Relaxed structures: SnSi3C4

In SnSi3C4, one Sn atom in 4 was replaced by Al, In or Bi. All runs used one cell of 32 atoms, in which the atoms and the lattice relaxed.

SnSi3C4 (P3m1), relaxed in PBEsol (VASP):
{"group": "P3m1", "cell": {"a": 3.197, "c": 10.548}, "sites": [["C", "1a", 0, 0, 0.0202], ["C", "1a", 0, 0, 0.4926], ["C", "1b", "1/3", "2/3", 0.7262], ["C", "1c", "2/3", "1/3", 0.2561], ["Si", "1a", 0, 0, 0.3137], ["Si", "1b", "1/3", "2/3", 0.5506], ["Si", "1c", "2/3", "1/3", 0.0763], ["Sn", "1a", 0, 0, 0.8125]]}

Al substituting for Sn in SnSi3C4 (P3m1), 1 in 4, relaxed in PBEsol (VASP):
{"group": "P3m1", "cell": {"a": 6.327, "c": 10.525}, "sites": [["Al", "1a", 0, 0, 0.1859], ["C", "1a", 0, 0, 0.5086], ["C", "1a", 0, 0, 0.9894], ["C", "1b", "1/3", "2/3", 0.744], ["C", "1c", "2/3", "1/3", 0.2745], ["C", "3d", 0.0006, 0.5003, 0.5067], ["C", "3d", 0.1579, 0.3158, 0.2708], ["C", "3d", 0.3329, 0.1664, 0.7451], ["C", "3d", 0.5001, 0.0002, 0.9797], ["Si", "1a", 0, 0, 0.6874], ["Si", "1b", "1/3", "2/3", 0.9237], ["Si", "1c", "2/3", "1/3", 0.4506], ["Si", "3d", 0.1654, 0.3309, 0.4475], ["Si", "3d", 0.3288, 0.1644, 0.926], ["Si", "3d", 0.5, 0.0001, 0.6869], ["Sn", "3d", 0.0024, 0.5012, 0.1852]]}

In substituting for Sn in SnSi3C4 (P3m1), 1 in 4, relaxed in PBEsol (VASP):
{"group": "P3m1", "cell": {"a": 6.364, "c": 10.62}, "sites": [["C", "1a", 0, 0, 0.509], ["C", "1a", 0, 0, 0.9736], ["C", "1b", "1/3", "2/3", 0.7444], ["C", "1c", "2/3", "1/3", 0.2753], ["C", "3d", 0.1672, 0.3344, 0.2766], ["C", "3d", 0.3346, 0.1673, 0.7438], ["C", "3d", 0.5001, 0.0001, 0.9798], ["C", "3d", 0.5001, 0.0002, 0.5086], ["In", "1a", 0, 0, 0.1785], ["Si", "1a", 0, 0, 0.6874], ["Si", "1b", "1/3", "2/3", 0.9235], ["Si", "1c", "2/3", "1/3", 0.4511], ["Si", "3d", 0.1667, 0.3334, 0.4507], ["Si", "3d", 0.3318, 0.1659, 0.9226], ["Si", "3d", 0.5003, 0.0006, 0.6866], ["Sn", "3d", 0.0005, 0.5002, 0.1864]]}

Bi substituting for Sn in SnSi3C4 (P3m1), 1 in 4, spin-polarized, relaxed in PBEsol (VASP):
{"group": "P3m1", "cell": {"a": 6.399, "c": 10.674}, "sites": [["Bi", "1a", 0, 0, 0.1869], ["C", "1a", 0, 0, 0.5092], ["C", "1a", 0, 0, 0.9589], ["C", "1b", "1/3", "2/3", 0.7438], ["C", "1c", "2/3", "1/3", 0.2753], ["C", "3d", 0.0003, 0.5001, 0.9794], ["C", "3d", 0.1719, 0.3438, 0.2802], ["C", "3d", 0.3365, 0.1682, 0.7424], ["C", "3d", 0.5004, 0.0008, 0.509], ["Si", "1a", 0, 0, 0.6884], ["Si", "1b", "1/3", "2/3", 0.9226], ["Si", "1c", "2/3", "1/3", 0.4507], ["Si", "3d", 0.1677, 0.3353, 0.4535], ["Si", "3d", 0.3348, 0.1674, 0.9198], ["Si", "3d", 0.5007, 0.0014, 0.6858], ["Sn", "3d", 0.5004, 0.0007, 0.1873]]}
